Relaxed structures: Ge4Si3

One point defect at a time was put into Ge4Si3: Si vacancy (site 4 of 6); Li interstitial. The perfect cell has 42 atoms. Its lattice was held, and the atoms relaxed.

Ge4Si3 (Cm), relaxed in r2SCAN:
{"group": "Cm", "cell": {"a": 17.138, "b": 3.94, "c": 9.635, "beta": 111.99}, "sites": [["Ge", "2a", 0.0017, 0, 0.7478], ["Ge", "2a", 0.0751, 0.5, 0.4671], ["Ge", "2a", 0.1408, 0, 0.1798], ["Ge", "2a", 0.2128, 0.5, 0.1381], ["Ge", "2a", 0.2879, 0, 0.6102], ["Ge", "2a", 0.3568, 0.5, 0.3239], ["Ge", "2a", 0.4295, 0, 0.2845], ["Ge", "2a", 0.4954, 0.5, 0.9984], ["Si", "2a", 0.0738, 0.5, 0.7158], ["Si", "2a", 0.1454, 0, 0.4313], ["Si", "2a", 0.2142, 0.5, 0.8894], ["Si", "2a", 0.2839, 0, 0.8584], ["Si", "2a", 0.3584, 0.5, 0.5733], ["Si", "2a", 0.4242, 0, 0.0321]]}

Ge4Si3 (Cm), relaxed in PBEsol:
{"group": "Cm", "cell": {"a": 17.116, "b": 3.939, "c": 9.624, "beta": 111.98}, "sites": [["Ge", "2a", 0.0019, 0, 0.7478], ["Ge", "2a", 0.0753, 0.5, 0.4671], ["Ge", "2a", 0.1406, 0, 0.1797], ["Ge", "2a", 0.2126, 0.5, 0.1378], ["Ge", "2a", 0.2882, 0, 0.6106], ["Ge", "2a", 0.3568, 0.5, 0.3239], ["Ge", "2a", 0.4296, 0, 0.2846], ["Ge", "2a", 0.495, 0.5, 0.9982], ["Si", "2a", 0.0739, 0.5, 0.7158], ["Si", "2a", 0.1457, 0, 0.4316], ["Si", "2a", 0.2142, 0.5, 0.8891], ["Si", "2a", 0.2837, 0, 0.8584], ["Si", "2a", 0.3585, 0.5, 0.5736], ["Si", "2a", 0.4239, 0, 0.0319]]}

Ge4Si3 (Cm), relaxed in r2SCAN+rVV10:
{"group": "Cm", "cell": {"a": 17.093, "b": 3.93, "c": 9.61, "beta": 111.99}, "sites": [["Ge", "2a", 0.0017, 0, 0.7478], ["Ge", "2a", 0.075, 0.5, 0.467], ["Ge", "2a", 0.1409, 0, 0.1798], ["Ge", "2a", 0.2128, 0.5, 0.1381], ["Ge", "2a", 0.2879, 0, 0.6102], ["Ge", "2a", 0.3568, 0.5, 0.3239], ["Ge", "2a", 0.4295, 0, 0.2845], ["Ge", "2a", 0.4955, 0.5, 0.9984], ["Si", "2a", 0.0737, 0.5, 0.7157], ["Si", "2a", 0.1454, 0, 0.4313], ["Si", "2a", 0.2142, 0.5, 0.8894], ["Si", "2a", 0.2839, 0, 0.8584], ["Si", "2a", 0.3584, 0.5, 0.5733], ["Si", "2a", 0.4243, 0, 0.0322]]}

A neutral Li interstitial in Ge4Si3 (Cm), 42-atom cell, relaxed in r2SCAN:
43
Lattice="-3.6081 0 8.9337 -8.5689 -5.91 0.0001 8.5689 -5.91 -0.0001" pbc="T T T"
Ge 0.062 -7.88 0.015
Ge -8.443 -5.848 0.007
Ge 0.126 -4.002 0.007
Li -1.301 -1.97 0.315
Si 4.496 -7.88 0.998
Si -4.073 -5.914 0.993
Si 4.496 -3.936 0.993
Si -5.37 -7.88 1.28
Si 3.209 -5.906 1.274
Si -5.36 -3.944 1.274
Ge -0.944 -7.88 2.25
Ge 7.631 -5.896 2.272
Ge -0.938 -3.954 2.272
Si -2.299 -9.844 2.538
Si -2.299 -5.917 2.538
Si -2.32 -1.97 2.616
Ge -6.338 -7.88 3.485
Ge 2.226 -5.909 3.478
Ge -6.343 -3.941 3.478
Si 0.895 -7.88 3.785
Si -7.67 -5.913 3.814
Si 0.899 -3.937 3.814
Ge -3.216 -9.849 4.756
Ge -3.216 -5.911 4.756
Ge -3.232 -1.97 4.82
Si -4.543 -7.88 5.078
Si 4.017 -5.901 5.076
Si -4.551 -3.949 5.076
Ge -0.034 -7.88 5.983
Ge -8.548 -5.909 6.038
Ge 0.021 -3.942 6.038
Ge -1.382 -9.862 6.381
Ge -1.382 -5.898 6.381
Ge -1.36 -1.97 6.4
Ge -5.372 -7.88 7.32
Ge 3.187 -5.892 7.319
Ge -5.382 -3.958 7.319
Ge 1.737 -7.88 7.645
Ge -6.766 -5.922 7.711
Ge 1.803 -3.929 7.711
Si -2.157 -9.804 8.642
Si -2.157 -5.956 8.642
Si -2.168 -1.97 8.652

A neutral Li interstitial in Ge4Si3 (Cm), 42-atom cell, relaxed in PBEsol:
43
Lattice="-3.603 0 8.9246 -8.5581 -5.9078 -0.0004 8.5581 -5.9078 0.0004" pbc="T T T"
Ge 0.063 -7.877 0.017
Ge -8.424 -5.842 0.008
Ge 0.134 -4.005 0.008
Li -1.297 -1.969 0.316
Si 4.495 -7.877 0.999
Si -4.07 -5.913 0.993
Si 4.488 -3.933 0.994
Si -5.361 -7.877 1.279
Si 3.213 -5.905 1.274
Si -5.345 -3.942 1.274
Ge -0.949 -7.877 2.249
Ge 7.617 -5.895 2.268
Ge -0.941 -3.951 2.267
Si -2.298 -9.841 2.535
Si -2.298 -5.913 2.535
Si -2.318 -1.969 2.618
Ge -6.334 -7.877 3.478
Ge 2.219 -5.906 3.47
Ge -6.339 -3.94 3.47
Si 0.894 -7.877 3.777
Si -7.662 -5.911 3.806
Si 0.896 -3.935 3.806
Ge -3.217 -9.846 4.749
Ge -3.217 -5.908 4.749
Ge -3.234 -1.969 4.821
Si -4.541 -7.877 5.069
Si 4.007 -5.898 5.07
Si -4.551 -3.948 5.07
Ge -0.04 -7.877 5.971
Ge -8.534 -5.906 6.031
Ge 0.024 -3.94 6.031
Ge -1.383 -9.861 6.373
Ge -1.383 -5.893 6.373
Ge -1.357 -1.969 6.395
Ge -5.363 -7.877 7.311
Ge 3.187 -5.892 7.316
Ge -5.371 -3.954 7.315
Ge 1.733 -7.877 7.636
Ge -6.754 -5.918 7.706
Ge 1.804 -3.928 7.707
Si -2.145 -9.794 8.636
Si -2.145 -5.96 8.636
Si -2.164 -1.969 8.646

A neutral Li interstitial in Ge4Si3 (Cm), 42-atom cell, relaxed in r2SCAN+rVV10:
43
Lattice="-3.5987 0 8.9105 -8.5465 -5.8952 0.0001 8.5465 -5.8952 -0.0001" pbc="T T T"
Ge 0.06 -7.86 0.014
Ge -8.421 -5.832 0.006
Ge 0.125 -3.993 0.006
Li -1.299 -1.965 0.314
Si 4.485 -7.86 0.996
Si -4.062 -5.9 0.99
Si 4.484 -3.926 0.99
Si -5.356 -7.86 1.278
Si 3.201 -5.891 1.271
Si -5.346 -3.934 1.271
Ge -0.942 -7.86 2.244
Ge 7.611 -5.881 2.265
Ge -0.935 -3.944 2.265
Si -2.291 -9.819 2.532
Si -2.291 -5.901 2.532
Si -2.313 -1.965 2.612
Ge -6.322 -7.86 3.477
Ge 2.22 -5.894 3.469
Ge -6.326 -3.931 3.469
Si 0.893 -7.86 3.775
Si -7.65 -5.898 3.804
Si 0.897 -3.927 3.804
Ge -3.207 -9.824 4.744
Ge -3.207 -5.896 4.744
Ge -3.223 -1.965 4.81
Si -4.531 -7.86 5.065
Si 4.007 -5.886 5.064
Si -4.54 -3.939 5.064
Ge -0.035 -7.86 5.966
Ge -8.525 -5.894 6.022
Ge 0.022 -3.932 6.022
Ge -1.378 -9.838 6.364
Ge -1.378 -5.883 6.364
Ge -1.356 -1.965 6.384
Ge -5.359 -7.86 7.3
Ge 3.178 -5.877 7.3
Ge -5.369 -3.948 7.301
Ge 1.731 -7.86 7.624
Ge -6.748 -5.907 7.691
Ge 1.798 -3.919 7.69
Si -2.152 -9.778 8.619
Si -2.152 -5.943 8.619
Si -2.164 -1.965 8.629
